Relaxed structures: Zr27O49

Biaxial strain was applied to Zr27O49 in the (11-20) plane. Positive strain is tensile. The atoms and the rest of the lattice relaxed, so that the only stress is the imposed one.

Zr27O49 (P3m1), relaxed in r2SCAN:
{"group": "P3m1", "cell": {"a": 3.579, "c": 79.583}, "sites": [["O", "1a", 0, 0, 0.0071], ["O", "1a", 0, 0, 0.0638], ["O", "1a", 0, 0, 0.1197], ["O", "1a", 0, 0, 0.1753], ["O", "1a", 0, 0, 0.2312], ["O", "1a", 0, 0, 0.2869], ["O", "1a", 0, 0, 0.3427], ["O", "1a", 0, 0, 0.3983], ["O", "1a", 0, 0, 0.4542], ["O", "1a", 0, 0, 0.5098], ["O", "1a", 0, 0, 0.5667], ["O", "1a", 0, 0, 0.6208], ["O", "1a", 0, 0, 0.6774], ["O", "1a", 0, 0, 0.7315], ["O", "1a", 0, 0, 0.7882], ["O", "1a", 0, 0, 0.843], ["O", "1a", 0, 0, 0.8963], ["O", "1a", 0, 0, 0.9535], ["O", "1b", "1/3", "2/3", 0.0269], ["O", "1b", "1/3", "2/3", 0.0825], ["O", "1b", "1/3", "2/3", 0.1382], ["O", "1b", "1/3", "2/3", 0.194], ["O", "1b", "1/3", "2/3", 0.2497], ["O", "1b", "1/3", "2/3", 0.3055], ["O", "1b", "1/3", "2/3", 0.3612], ["O", "1b", "1/3", "2/3", 0.417], ["O", "1b", "1/3", "2/3", 0.4727], ["O", "1b", "1/3", "2/3", 0.5284], ["O", "1b", "1/3", "2/3", 0.6393], ["O", "1b", "1/3", "2/3", 0.75], ["O", "1b", "1/3", "2/3", 0.8621], ["O", "1b", "1/3", "2/3", 0.9161], ["O", "1b", "1/3", "2/3", 0.9727], ["O", "1c", "2/3", "1/3", 0.0455], ["O", "1c", "2/3", "1/3", 0.101], ["O", "1c", "2/3", "1/3", 0.1569], ["O", "1c", "2/3", "1/3", 0.2125], ["O", "1c", "2/3", "1/3", 0.2684], ["O", "1c", "2/3", "1/3", 0.324], ["O", "1c", "2/3", "1/3", 0.3799], ["O", "1c", "2/3", "1/3", 0.4355], ["O", "1c", "2/3", "1/3", 0.4914], ["O", "1c", "2/3", "1/3", 0.5476], ["O", "1c", "2/3", "1/3", 0.6011], ["O", "1c", "2/3", "1/3", 0.6582], ["O", "1c", "2/3", "1/3", 0.7118], ["O", "1c", "2/3", "1/3", 0.769], ["O", "1c", "2/3", "1/3", 0.8223], ["O", "1c", "2/3", "1/3", 0.9346], ["Zr", "1a", 0, 0, 0.0364], ["Zr", "1a", 0, 0, 0.1478], ["Zr", "1a", 0, 0, 0.2593], ["Zr", "1a", 0, 0, 0.3708], ["Zr", "1a", 0, 0, 0.4823], ["Zr", "1a", 0, 0, 0.5931], ["Zr", "1a", 0, 0, 0.7038], ["Zr", "1a", 0, 0, 0.8145], ["Zr", "1a", 0, 0, 0.9255], ["Zr", "1b", "1/3", "2/3", 0.1106], ["Zr", "1b", "1/3", "2/3", 0.2221], ["Zr", "1b", "1/3", "2/3", 0.3336], ["Zr", "1b", "1/3", "2/3", 0.4451], ["Zr", "1b", "1/3", "2/3", 0.557], ["Zr", "1b", "1/3", "2/3", 0.6677], ["Zr", "1b", "1/3", "2/3", 0.7785], ["Zr", "1b", "1/3", "2/3", 0.8883], ["Zr", "1b", "1/3", "2/3", 0.9991], ["Zr", "1c", "2/3", "1/3", 0.0734], ["Zr", "1c", "2/3", "1/3", 0.1849], ["Zr", "1c", "2/3", "1/3", 0.2964], ["Zr", "1c", "2/3", "1/3", 0.4079], ["Zr", "1c", "2/3", "1/3", 0.5193], ["Zr", "1c", "2/3", "1/3", 0.6303], ["Zr", "1c", "2/3", "1/3", 0.741], ["Zr", "1c", "2/3", "1/3", 0.8523], ["Zr", "1c", "2/3", "1/3", 0.963]]}

Zr27O49 (P3m1), -0.8% biaxial strain in the (11-20) plane, relaxed in r2SCAN:
{"group": "Cm", "cell": {"a": 6.149, "b": 3.607, "c": 78.951, "beta": 90.0}, "sites": [["O", "2a", 0.0004, 0, 0.3427], ["O", "2a", 0.0004, 0, 0.2869], ["O", "2a", 0.0021, 0, 0.7317], ["O", "2a", 0.0025, 0, 0.7882], ["O", "2a", 0.0039, 0, 0.4543], ["O", "2a", 0.0039, 0, 0.3984], ["O", "2a", 0.0047, 0, 0.621], ["O", "2a", 0.005, 0, 0.6774], ["O", "2a", 0.0074, 0, 0.5099], ["O", "2a", 0.0078, 0, 0.5667], ["O", "2a", 0.1581, 0.5, 0.0453], ["O", "2a", 0.1608, 0.5, 0.9344], ["O", "2a", 0.1614, 0.5, 0.1568], ["O", "2a", 0.1615, 0.5, 0.1009], ["O", "2a", 0.1633, 0.5, 0.8225], ["O", "2a", 0.1648, 0.5, 0.2683], ["O", "2a", 0.1648, 0.5, 0.2125], ["O", "2a", 0.1661, 0.5, 0.7119], ["O", "2a", 0.1682, 0.5, 0.3799], ["O", "2a", 0.1683, 0.5, 0.3241], ["O", "2a", 0.1686, 0.5, 0.6012], ["O", "2a", 0.17, 0.5, 0.7691], ["O", "2a", 0.1717, 0.5, 0.4915], ["O", "2a", 0.1717, 0.5, 0.4356], ["O", "2a", 0.1726, 0.5, 0.6584], ["O", "2a", 0.1753, 0.5, 0.5477], ["O", "2a", 0.3259, 0, 0.0823], ["O", "2a", 0.326, 0, 0.0268], ["O", "2a", 0.3286, 0, 0.916], ["O", "2a", 0.3289, 0, 0.9725], ["O", "2a", 0.3292, 0, 0.194], ["O", "2a", 0.3293, 0, 0.1381], ["O", "2a", 0.3323, 0, 0.8619], ["O", "2a", 0.3326, 0, 0.3055], ["O", "2a", 0.3326, 0, 0.2497], ["O", "2a", 0.3344, 0, 0.7501], ["O", "2a", 0.336, 0, 0.4171], ["O", "2a", 0.3361, 0, 0.3613], ["O", "2a", 0.3369, 0, 0.6394], ["O", "2a", 0.3395, 0, 0.4728], ["O", "2a", 0.3396, 0, 0.5285], ["O", "2a", 0.49, 0.5, 0.007], ["O", "2a", 0.4925, 0.5, 0.8962], ["O", "2a", 0.4936, 0.5, 0.1196], ["O", "2a", 0.4938, 0.5, 0.0637], ["O", "2a", 0.4965, 0.5, 0.9534], ["O", "2a", 0.497, 0.5, 0.2311], ["O", "2a", 0.497, 0.5, 0.1753], ["O", "2a", 0.4997, 0.5, 0.843], ["Zr", "2a", 0.0022, 0, 0.3708], ["Zr", "2a", 0.0029, 0, 0.8145], ["Zr", "2a", 0.0057, 0, 0.4824], ["Zr", "2a", 0.0062, 0, 0.7039], ["Zr", "2a", 0.0087, 0, 0.5932], ["Zr", "2a", 0.1599, 0.5, 0.0732], ["Zr", "2a", 0.1619, 0.5, 0.9629], ["Zr", "2a", 0.1632, 0.5, 0.1848], ["Zr", "2a", 0.1651, 0.5, 0.8522], ["Zr", "2a", 0.1666, 0.5, 0.2964], ["Zr", "2a", 0.1681, 0.5, 0.7411], ["Zr", "2a", 0.17, 0.5, 0.408], ["Zr", "2a", 0.1706, 0.5, 0.6303], ["Zr", "2a", 0.1735, 0.5, 0.5195], ["Zr", "2a", 0.3276, 0, 0.1105], ["Zr", "2a", 0.3303, 0, 0.999], ["Zr", "2a", 0.331, 0, 0.222], ["Zr", "2a", 0.3328, 0, 0.8882], ["Zr", "2a", 0.3344, 0, 0.3336], ["Zr", "2a", 0.3355, 0, 0.7785], ["Zr", "2a", 0.3378, 0, 0.4452], ["Zr", "2a", 0.338, 0, 0.6678], ["Zr", "2a", 0.3407, 0, 0.5571], ["Zr", "2a", 0.492, 0.5, 0.0362], ["Zr", "2a", 0.4946, 0.5, 0.9254], ["Zr", "2a", 0.4954, 0.5, 0.1477], ["Zr", "2a", 0.4988, 0.5, 0.2592]]}

Zr27O49 (P3m1), -0.8% biaxial strain in the (11-20) plane, relaxed in PBEsol (doubtful: this method may have relaxed the cell to another structure than the given one):
{"group": "Cm", "cell": {"a": 6.117, "b": 3.589, "c": 78.632, "beta": 90.0}, "sites": [["O", "2a", 0.0011, 0, 0.287], ["O", "2a", 0.002, 0, 0.3428], ["O", "2a", 0.0028, 0, 0.7877], ["O", "2a", 0.0035, 0, 0.7315], ["O", "2a", 0.0069, 0, 0.3985], ["O", "2a", 0.0075, 0, 0.4544], ["O", "2a", 0.0086, 0, 0.6209], ["O", "2a", 0.0088, 0, 0.6773], ["O", "2a", 0.0119, 0, 0.51], ["O", "2a", 0.0126, 0, 0.5667], ["O", "2a", 0.1536, 0.5, 0.0456], ["O", "2a", 0.1564, 0.5, 0.9348], ["O", "2a", 0.1581, 0.5, 0.1012], ["O", "2a", 0.1587, 0.5, 0.157], ["O", "2a", 0.1628, 0.5, 0.8178], ["O", "2a", 0.1638, 0.5, 0.2127], ["O", "2a", 0.1646, 0.5, 0.2685], ["O", "2a", 0.1675, 0.5, 0.7117], ["O", "2a", 0.1698, 0.5, 0.3242], ["O", "2a", 0.1706, 0.5, 0.38], ["O", "2a", 0.1709, 0.5, 0.7686], ["O", "2a", 0.1725, 0.5, 0.6011], ["O", "2a", 0.1754, 0.5, 0.4357], ["O", "2a", 0.1758, 0.5, 0.4915], ["O", "2a", 0.1764, 0.5, 0.6582], ["O", "2a", 0.1801, 0.5, 0.5477], ["O", "2a", 0.3215, 0, 0.0271], ["O", "2a", 0.3218, 0, 0.0826], ["O", "2a", 0.3244, 0, 0.9162], ["O", "2a", 0.3248, 0, 0.9729], ["O", "2a", 0.3265, 0, 0.1383], ["O", "2a", 0.3273, 0, 0.1942], ["O", "2a", 0.3284, 0, 0.8606], ["O", "2a", 0.3324, 0, 0.2499], ["O", "2a", 0.3333, 0, 0.3057], ["O", "2a", 0.3353, 0, 0.75], ["O", "2a", 0.3384, 0, 0.3614], ["O", "2a", 0.3391, 0, 0.4172], ["O", "2a", 0.3406, 0, 0.6393], ["O", "2a", 0.3437, 0, 0.4729], ["O", "2a", 0.3441, 0, 0.5286], ["O", "2a", 0.4852, 0.5, 0.0073], ["O", "2a", 0.4884, 0.5, 0.8971], ["O", "2a", 0.4898, 0.5, 0.0639], ["O", "2a", 0.4902, 0.5, 0.1198], ["O", "2a", 0.4924, 0.5, 0.9538], ["O", "2a", 0.4951, 0.5, 0.1755], ["O", "2a", 0.496, 0.5, 0.2313], ["O", "2a", 0.496, 0.5, 0.8415], ["Zr", "2a", 0.0045, 0, 0.3708], ["Zr", "2a", 0.0077, 0, 0.7037], ["Zr", "2a", 0.0098, 0, 0.4823], ["Zr", "2a", 0.0128, 0, 0.5931], ["Zr", "2a", 0.1558, 0.5, 0.0734], ["Zr", "2a", 0.1577, 0.5, 0.9631], ["Zr", "2a", 0.1612, 0.5, 0.1849], ["Zr", "2a", 0.1635, 0.5, 0.8546], ["Zr", "2a", 0.1672, 0.5, 0.2964], ["Zr", "2a", 0.169, 0.5, 0.7407], ["Zr", "2a", 0.173, 0.5, 0.4079], ["Zr", "2a", 0.1743, 0.5, 0.6301], ["Zr", "2a", 0.1779, 0.5, 0.5193], ["Zr", "2a", 0.3241, 0, 0.1106], ["Zr", "2a", 0.3253, 0, 0.9993], ["Zr", "2a", 0.3264, 0, 0.8884], ["Zr", "2a", 0.3299, 0, 0.2221], ["Zr", "2a", 0.3359, 0, 0.3336], ["Zr", "2a", 0.3363, 0, 0.7778], ["Zr", "2a", 0.3415, 0, 0.4451], ["Zr", "2a", 0.3417, 0, 0.6674], ["Zr", "2a", 0.3455, 0, 0.5569], ["Zr", "2a", 0.4874, 0.5, 0.0364], ["Zr", "2a", 0.4904, 0.5, 0.9256], ["Zr", "2a", 0.4926, 0.5, 0.1477], ["Zr", "2a", 0.4986, 0.5, 0.2592], ["Zr", "2a", 0.499, 0.5, 0.8153]]}

Zr27O49 (P3m1), +0.8% biaxial strain in the (11-20) plane, relaxed in r2SCAN:
{"group": "Cm", "cell": {"a": 6.248, "b": 3.551, "c": 80.224, "beta": 90.0}, "sites": [["O", "2a", 0.0002, 0, 0.7132], ["O", "2a", 0.0003, 0, 0.6573], ["O", "2a", 0.0021, 0, 0.2686], ["O", "2a", 0.0028, 0, 0.2117], ["O", "2a", 0.0036, 0, 0.6018], ["O", "2a", 0.0038, 0, 0.5459], ["O", "2a", 0.0046, 0, 0.3793], ["O", "2a", 0.0054, 0, 0.3225], ["O", "2a", 0.0072, 0, 0.4904], ["O", "2a", 0.008, 0, 0.4333], ["O", "2a", 0.1592, 0.5, 0.973], ["O", "2a", 0.1592, 0.5, 0.9174], ["O", "2a", 0.162, 0.5, 0.0839], ["O", "2a", 0.1624, 0.5, 0.8618], ["O", "2a", 0.1625, 0.5, 0.8059], ["O", "2a", 0.1628, 0.5, 0.0271], ["O", "2a", 0.1657, 0.5, 0.1377], ["O", "2a", 0.1658, 0.5, 0.7504], ["O", "2a", 0.1658, 0.5, 0.6945], ["O", "2a", 0.1679, 0.5, 0.25], ["O", "2a", 0.1692, 0.5, 0.6389], ["O", "2a", 0.1693, 0.5, 0.583], ["O", "2a", 0.1704, 0.5, 0.3608], ["O", "2a", 0.1727, 0.5, 0.5275], ["O", "2a", 0.1729, 0.5, 0.4717], ["O", "2a", 0.3248, 0, 0.9544], ["O", "2a", 0.3278, 0, 0.0653], ["O", "2a", 0.328, 0, 0.899], ["O", "2a", 0.328, 0, 0.8431], ["O", "2a", 0.3301, 0, 0.1777], ["O", "2a", 0.3313, 0, 0.7875], ["O", "2a", 0.3314, 0, 0.7316], ["O", "2a", 0.3327, 0, 0.2882], ["O", "2a", 0.3347, 0, 0.6761], ["O", "2a", 0.3348, 0, 0.6202], ["O", "2a", 0.3353, 0, 0.399], ["O", "2a", 0.3367, 0, 0.231], ["O", "2a", 0.3381, 0, 0.5646], ["O", "2a", 0.3383, 0, 0.5087], ["O", "2a", 0.3392, 0, 0.3418], ["O", "2a", 0.3418, 0, 0.4526], ["O", "2a", 0.49, 0.5, 0.9928], ["O", "2a", 0.4928, 0.5, 0.1037], ["O", "2a", 0.4936, 0.5, 0.8802], ["O", "2a", 0.4936, 0.5, 0.9362], ["O", "2a", 0.4966, 0.5, 0.0464], ["O", "2a", 0.4969, 0.5, 0.8247], ["O", "2a", 0.4969, 0.5, 0.7688], ["O", "2a", 0.4993, 0.5, 0.1569], ["Zr", "2a", 0.0021, 0, 0.6293], ["Zr", "2a", 0.0043, 0, 0.1856], ["Zr", "2a", 0.0056, 0, 0.5178], ["Zr", "2a", 0.0071, 0, 0.2962], ["Zr", "2a", 0.0097, 0, 0.407], ["Zr", "2a", 0.1609, 0.5, 0.8893], ["Zr", "2a", 0.1642, 0.5, 0.7779], ["Zr", "2a", 0.1646, 0.5, 0.0008], ["Zr", "2a", 0.1673, 0.5, 0.1117], ["Zr", "2a", 0.1676, 0.5, 0.6664], ["Zr", "2a", 0.1685, 0.5, 0.2215], ["Zr", "2a", 0.1709, 0.5, 0.3323], ["Zr", "2a", 0.171, 0.5, 0.555], ["Zr", "2a", 0.1734, 0.5, 0.4431], ["Zr", "2a", 0.3265, 0, 0.9265], ["Zr", "2a", 0.3282, 0, 0.0369], ["Zr", "2a", 0.3298, 0, 0.815], ["Zr", "2a", 0.3309, 0, 0.1476], ["Zr", "2a", 0.3331, 0, 0.7036], ["Zr", "2a", 0.3348, 0, 0.259], ["Zr", "2a", 0.3366, 0, 0.5921], ["Zr", "2a", 0.3373, 0, 0.3698], ["Zr", "2a", 0.34, 0, 0.4808], ["Zr", "2a", 0.492, 0.5, 0.9635], ["Zr", "2a", 0.4948, 0.5, 0.0744], ["Zr", "2a", 0.4953, 0.5, 0.8522], ["Zr", "2a", 0.4987, 0.5, 0.7407]]}

Zr27O49 (P3m1), +0.8% biaxial strain in the (11-20) plane, relaxed in PBEsol (doubtful: this method may have relaxed the cell to another structure than the given one):
{"group": "Cm", "cell": {"a": 6.216, "b": 3.533, "c": 79.901, "beta": 90.0}, "sites": [["O", "2a", 0.0007, 0, 0.6572], ["O", "2a", 0.0008, 0, 0.7131], ["O", "2a", 0.0018, 0, 0.2687], ["O", "2a", 0.0021, 0, 0.2122], ["O", "2a", 0.0043, 0, 0.6017], ["O", "2a", 0.0044, 0, 0.5458], ["O", "2a", 0.0047, 0, 0.3794], ["O", "2a", 0.0056, 0, 0.3227], ["O", "2a", 0.0081, 0, 0.4904], ["O", "2a", 0.0089, 0, 0.4333], ["O", "2a", 0.1587, 0.5, 0.9726], ["O", "2a", 0.1589, 0.5, 0.9171], ["O", "2a", 0.1616, 0.5, 0.0837], ["O", "2a", 0.1626, 0.5, 0.8616], ["O", "2a", 0.1627, 0.5, 0.8057], ["O", "2a", 0.1627, 0.5, 0.0266], ["O", "2a", 0.1643, 0.5, 0.1391], ["O", "2a", 0.1662, 0.5, 0.6943], ["O", "2a", 0.1663, 0.5, 0.7502], ["O", "2a", 0.1672, 0.5, 0.25], ["O", "2a", 0.1698, 0.5, 0.5829], ["O", "2a", 0.1698, 0.5, 0.6388], ["O", "2a", 0.1703, 0.5, 0.3608], ["O", "2a", 0.1735, 0.5, 0.5274], ["O", "2a", 0.1737, 0.5, 0.4716], ["O", "2a", 0.3242, 0, 0.954], ["O", "2a", 0.3273, 0, 0.0649], ["O", "2a", 0.328, 0, 0.8987], ["O", "2a", 0.3281, 0, 0.8428], ["O", "2a", 0.3304, 0, 0.1825], ["O", "2a", 0.3317, 0, 0.7314], ["O", "2a", 0.3318, 0, 0.7873], ["O", "2a", 0.3324, 0, 0.2884], ["O", "2a", 0.3353, 0, 0.62], ["O", "2a", 0.3353, 0, 0.6759], ["O", "2a", 0.3353, 0, 0.3991], ["O", "2a", 0.3363, 0, 0.2316], ["O", "2a", 0.3389, 0, 0.5646], ["O", "2a", 0.3389, 0, 0.5086], ["O", "2a", 0.3395, 0, 0.342], ["O", "2a", 0.3428, 0, 0.4526], ["O", "2a", 0.4893, 0.5, 0.9924], ["O", "2a", 0.4921, 0.5, 0.1026], ["O", "2a", 0.4934, 0.5, 0.9359], ["O", "2a", 0.4935, 0.5, 0.8799], ["O", "2a", 0.4965, 0.5, 0.0459], ["O", "2a", 0.4972, 0.5, 0.7685], ["O", "2a", 0.4972, 0.5, 0.8244], ["O", "2a", 0.4977, 0.5, 0.1586], ["Zr", "2a", 0.0026, 0, 0.6294], ["Zr", "2a", 0.0063, 0, 0.518], ["Zr", "2a", 0.0064, 0, 0.2965], ["Zr", "2a", 0.0094, 0, 0.4072], ["Zr", "2a", 0.1608, 0.5, 0.8892], ["Zr", "2a", 0.1636, 0.5, 0.0004], ["Zr", "2a", 0.1638, 0.5, 0.1113], ["Zr", "2a", 0.1645, 0.5, 0.7779], ["Zr", "2a", 0.168, 0.5, 0.6665], ["Zr", "2a", 0.1682, 0.5, 0.2224], ["Zr", "2a", 0.1712, 0.5, 0.3327], ["Zr", "2a", 0.1716, 0.5, 0.5551], ["Zr", "2a", 0.1744, 0.5, 0.4434], ["Zr", "2a", 0.3262, 0, 0.9264], ["Zr", "2a", 0.3282, 0, 0.0367], ["Zr", "2a", 0.33, 0, 0.815], ["Zr", "2a", 0.3329, 0, 0.145], ["Zr", "2a", 0.3335, 0, 0.7036], ["Zr", "2a", 0.334, 0, 0.2595], ["Zr", "2a", 0.3371, 0, 0.5922], ["Zr", "2a", 0.3372, 0, 0.3701], ["Zr", "2a", 0.3407, 0, 0.481], ["Zr", "2a", 0.4914, 0.5, 0.9633], ["Zr", "2a", 0.4944, 0.5, 0.0742], ["Zr", "2a", 0.4954, 0.5, 0.8521], ["Zr", "2a", 0.499, 0.5, 0.7407], ["Zr", "2a", 0.4999, 0.5, 0.1847]]}

Zr27O49 (P3m1), +1.6% biaxial strain in the (11-20) plane, relaxed in r2SCAN:
{"group": "Cm", "cell": {"a": 6.298, "b": 3.525, "c": 80.861, "beta": 90.0}, "sites": [["O", "2a", 0.0005, 0, 0.7132], ["O", "2a", 0.0009, 0, 0.6573], ["O", "2a", 0.004, 0, 0.2687], ["O", "2a", 0.0058, 0, 0.2116], ["O", "2a", 0.0074, 0, 0.6019], ["O", "2a", 0.0079, 0, 0.546], ["O", "2a", 0.0091, 0, 0.3795], ["O", "2a", 0.011, 0, 0.3225], ["O", "2a", 0.0145, 0, 0.4906], ["O", "2a", 0.0163, 0, 0.4333], ["O", "2a", 0.1513, 0.5, 0.9729], ["O", "2a", 0.1516, 0.5, 0.9172], ["O", "2a", 0.1571, 0.5, 0.0839], ["O", "2a", 0.158, 0.5, 0.8617], ["O", "2a", 0.1584, 0.5, 0.8058], ["O", "2a", 0.1588, 0.5, 0.0269], ["O", "2a", 0.1644, 0.5, 0.1375], ["O", "2a", 0.1649, 0.5, 0.7504], ["O", "2a", 0.1653, 0.5, 0.6944], ["O", "2a", 0.169, 0.5, 0.25], ["O", "2a", 0.1718, 0.5, 0.639], ["O", "2a", 0.1722, 0.5, 0.5831], ["O", "2a", 0.1742, 0.5, 0.3609], ["O", "2a", 0.1788, 0.5, 0.5276], ["O", "2a", 0.1795, 0.5, 0.4719], ["O", "2a", 0.3161, 0, 0.9542], ["O", "2a", 0.3221, 0, 0.0652], ["O", "2a", 0.3224, 0, 0.8988], ["O", "2a", 0.3228, 0, 0.8429], ["O", "2a", 0.3268, 0, 0.1777], ["O", "2a", 0.3293, 0, 0.7875], ["O", "2a", 0.3296, 0, 0.7316], ["O", "2a", 0.3327, 0, 0.2884], ["O", "2a", 0.3361, 0, 0.6761], ["O", "2a", 0.3366, 0, 0.6202], ["O", "2a", 0.3378, 0, 0.3992], ["O", "2a", 0.3398, 0, 0.2311], ["O", "2a", 0.3431, 0, 0.5648], ["O", "2a", 0.3435, 0, 0.5088], ["O", "2a", 0.345, 0, 0.342], ["O", "2a", 0.3502, 0, 0.4527], ["O", "2a", 0.48, 0.5, 0.9927], ["O", "2a", 0.4858, 0.5, 0.1036], ["O", "2a", 0.4869, 0.5, 0.936], ["O", "2a", 0.4872, 0.5, 0.88], ["O", "2a", 0.4929, 0.5, 0.0463], ["O", "2a", 0.4936, 0.5, 0.8246], ["O", "2a", 0.494, 0.5, 0.7687], ["O", "2a", 0.4984, 0.5, 0.1569], ["Zr", "2a", 0.0044, 0, 0.6293], ["Zr", "2a", 0.0088, 0, 0.1856], ["Zr", "2a", 0.0115, 0, 0.518], ["Zr", "2a", 0.0143, 0, 0.2963], ["Zr", "2a", 0.0193, 0, 0.4072], ["Zr", "2a", 0.1551, 0.5, 0.8892], ["Zr", "2a", 0.1618, 0.5, 0.0007], ["Zr", "2a", 0.1619, 0.5, 0.7778], ["Zr", "2a", 0.1675, 0.5, 0.1116], ["Zr", "2a", 0.1688, 0.5, 0.6665], ["Zr", "2a", 0.1694, 0.5, 0.2215], ["Zr", "2a", 0.1745, 0.5, 0.3324], ["Zr", "2a", 0.1757, 0.5, 0.5551], ["Zr", "2a", 0.1798, 0.5, 0.4433], ["Zr", "2a", 0.3195, 0, 0.9263], ["Zr", "2a", 0.3224, 0, 0.0367], ["Zr", "2a", 0.3263, 0, 0.8149], ["Zr", "2a", 0.3277, 0, 0.1475], ["Zr", "2a", 0.3331, 0, 0.7036], ["Zr", "2a", 0.3363, 0, 0.2591], ["Zr", "2a", 0.3401, 0, 0.5922], ["Zr", "2a", 0.3415, 0, 0.3699], ["Zr", "2a", 0.3469, 0, 0.481], ["Zr", "2a", 0.4838, 0.5, 0.9633], ["Zr", "2a", 0.4895, 0.5, 0.0742], ["Zr", "2a", 0.4906, 0.5, 0.852], ["Zr", "2a", 0.4975, 0.5, 0.7407]]}

Zr27O49 (P3m1), +1.6% biaxial strain in the (11-20) plane, relaxed in PBEsol (doubtful: this method may have relaxed the cell to another structure than the given one):
{"group": "Cm", "cell": {"a": 6.265, "b": 3.505, "c": 80.535, "beta": 90.0}, "sites": [["O", "2a", 0.0013, 0, 0.7131], ["O", "2a", 0.0016, 0, 0.6572], ["O", "2a", 0.0038, 0, 0.2688], ["O", "2a", 0.0045, 0, 0.2121], ["O", "2a", 0.0089, 0, 0.6018], ["O", "2a", 0.0094, 0, 0.5459], ["O", "2a", 0.01, 0, 0.3796], ["O", "2a", 0.0123, 0, 0.3227], ["O", "2a", 0.0169, 0, 0.4906], ["O", "2a", 0.0192, 0, 0.4334], ["O", "2a", 0.1498, 0.5, 0.9725], ["O", "2a", 0.1504, 0.5, 0.9169], ["O", "2a", 0.156, 0.5, 0.0836], ["O", "2a", 0.1579, 0.5, 0.8615], ["O", "2a", 0.1582, 0.5, 0.8055], ["O", "2a", 0.1586, 0.5, 0.0263], ["O", "2a", 0.1626, 0.5, 0.1389], ["O", "2a", 0.1655, 0.5, 0.7502], ["O", "2a", 0.1658, 0.5, 0.6943], ["O", "2a", 0.168, 0.5, 0.25], ["O", "2a", 0.1731, 0.5, 0.6389], ["O", "2a", 0.1734, 0.5, 0.583], ["O", "2a", 0.1748, 0.5, 0.3609], ["O", "2a", 0.1809, 0.5, 0.5276], ["O", "2a", 0.1816, 0.5, 0.4718], ["O", "2a", 0.3144, 0, 0.9538], ["O", "2a", 0.3209, 0, 0.0647], ["O", "2a", 0.3219, 0, 0.8986], ["O", "2a", 0.3223, 0, 0.8426], ["O", "2a", 0.3275, 0, 0.1827], ["O", "2a", 0.3297, 0, 0.7873], ["O", "2a", 0.3299, 0, 0.7314], ["O", "2a", 0.332, 0, 0.2885], ["O", "2a", 0.3372, 0, 0.676], ["O", "2a", 0.3375, 0, 0.6201], ["O", "2a", 0.3383, 0, 0.3992], ["O", "2a", 0.3393, 0, 0.2317], ["O", "2a", 0.3449, 0, 0.5647], ["O", "2a", 0.3453, 0, 0.5088], ["O", "2a", 0.3463, 0, 0.3422], ["O", "2a", 0.353, 0, 0.4528], ["O", "2a", 0.478, 0.5, 0.9922], ["O", "2a", 0.4839, 0.5, 0.1024], ["O", "2a", 0.4859, 0.5, 0.9357], ["O", "2a", 0.4864, 0.5, 0.8797], ["O", "2a", 0.4925, 0.5, 0.0458], ["O", "2a", 0.4938, 0.5, 0.8244], ["O", "2a", 0.4941, 0.5, 0.7685], ["O", "2a", 0.4953, 0.5, 0.1587], ["Zr", "2a", 0.0053, 0, 0.6294], ["Zr", "2a", 0.0128, 0, 0.2966], ["Zr", "2a", 0.0132, 0, 0.5182], ["Zr", "2a", 0.0192, 0, 0.4073], ["Zr", "2a", 0.1543, 0.5, 0.8891], ["Zr", "2a", 0.1592, 0.5, 0.0003], ["Zr", "2a", 0.1605, 0.5, 0.1111], ["Zr", "2a", 0.1619, 0.5, 0.7778], ["Zr", "2a", 0.1692, 0.5, 0.2225], ["Zr", "2a", 0.1694, 0.5, 0.6665], ["Zr", "2a", 0.176, 0.5, 0.3329], ["Zr", "2a", 0.1771, 0.5, 0.5553], ["Zr", "2a", 0.1823, 0.5, 0.4436], ["Zr", "2a", 0.3183, 0, 0.9262], ["Zr", "2a", 0.3221, 0, 0.0365], ["Zr", "2a", 0.3261, 0, 0.8149], ["Zr", "2a", 0.3331, 0, 0.1448], ["Zr", "2a", 0.3336, 0, 0.7036], ["Zr", "2a", 0.3347, 0, 0.2596], ["Zr", "2a", 0.3412, 0, 0.5924], ["Zr", "2a", 0.3418, 0, 0.3703], ["Zr", "2a", 0.3489, 0, 0.4812], ["Zr", "2a", 0.4821, 0.5, 0.9631], ["Zr", "2a", 0.4883, 0.5, 0.074], ["Zr", "2a", 0.4902, 0.5, 0.852], ["Zr", "2a", 0.4978, 0.5, 0.7407], ["Zr", "2a", 0.4999, 0.5, 0.1846]]}
